Relaxed structures: EuIn2As2

A uniaxial stress strained EuIn2As2 along [1-100]. Positive strain is tensile. The atoms and the rest of the lattice relaxed, so that the only stress is the imposed one.

EuIn2As2 (P63/mmc), -1% uniaxial strain along [1-100], spin-polarized, relaxed in PBEsol:
{"group": "Cmcm", "cell": {"a": 4.222, "b": 7.22, "c": 17.565}, "sites": [["As", "8f", 0, 0.3345, 0.6031], ["Eu", "4a", 0, 0, 0], ["In", "8f", 0, 0.3308, 0.1709]]}

EuIn2As2 (P63/mmc), +1% uniaxial strain along [1-100], spin-polarized, relaxed in PBEsol:
{"group": "Cmcm", "cell": {"a": 4.199, "b": 7.366, "c": 17.449}, "sites": [["As", "8f", 0, 0.3323, 0.103], ["Eu", "4a", 0, 0, 0], ["In", "8f", 0, 0.3357, 0.6704]]}

EuIn2As2 (P63/mmc), +2% uniaxial strain along [1-100], spin-polarized, relaxed in PBEsol:
{"group": "Cmcm", "cell": {"a": 4.19, "b": 7.439, "c": 17.389}, "sites": [["As", "8f", 0, 0.3314, 0.1029], ["Eu", "4a", 0, 0, 0], ["In", "8f", 0, 0.3376, 0.6701]]}

EuIn2As2 (P63/mmc), +2% uniaxial strain along [1-100], other dimensions held, spin-polarized, relaxed in PBEsol:
{"group": "Cmcm", "cell": {"a": 4.211, "b": 7.439, "c": 17.504}, "sites": [["As", "8f", 0, 0.3318, 0.1031], ["Eu", "4a", 0, 0, 0], ["In", "8f", 0, 0.3367, 0.6702]]}
